Relaxed structures: GaAlO3

In GaAlO3, every Al atom was replaced by Sc, In or Lu. Each began in the structure of GaAlO3, and the atoms and the lattice relaxed within its symmetry.

GaScO3 (C2/m), held on the lattice of GaAlO3, relaxed in PBE (VASP):
{"group": "C2/m", "cell": {"a": 12.164, "b": 2.992, "c": 5.785, "beta": 104.26}, "sites": [["Ga", "4i", 0.1013, 0, 0.7966], ["O", "4i", 0.0139, 0.5, 0.762], ["O", "4i", 0.168, 0, 0.5528], ["O", "4i", 0.1823, 0, 0.1003], ["Sc", "4i", 0.1547, 0.5, 0.304]]}
